Relaxed structures: NbSnS4

Sheets with different numbers of (100) layers were taken from layered NbSnS4, stacked as in the bulk. Indices refer to the conventional cell of the ordered crystal (P2/m). On the hexagonal axes of the simpler crystal in which Nb and Sn aren't told apart, (100) is of the type {0001}. Each sheet stands free in vacuum, and its atoms and in-plane lattice relaxed.

A sheet of NbSnS4 (P2/m), 1 layer, relaxed in PBE+D3(BJ) (VASP):
6
Lattice="6.4357 0 0 0 3.4977 0 0 0 15.895" pbc="T T F"
S 1.997 0 6.487
S 5.415 1.749 6.498
Nb 0 0 7.947
Sn 3.218 1.749 7.947
S 4.438 0 9.408
S 1.02 1.749 9.397

A sheet of NbSnS4 (P2/m), 2 layers, relaxed in PBE+D3(BJ) (VASP):
12
Lattice="6.4425 0 0 0 3.5025 0 0 0 21.4849" pbc="T T F"
S 1.919 0 6.435
S 5.469 1.751 6.51
Sn 3.21 1.751 7.763
Nb 6.394 0 8.072
S 4.376 0 9.343
S 1.068 1.751 9.39
S 2.13 0 12.142
S 5.438 1.751 12.095
Nb 0.112 0 13.413
Sn 3.296 1.751 13.721
S 4.587 0 15.049
S 1.037 1.751 14.975
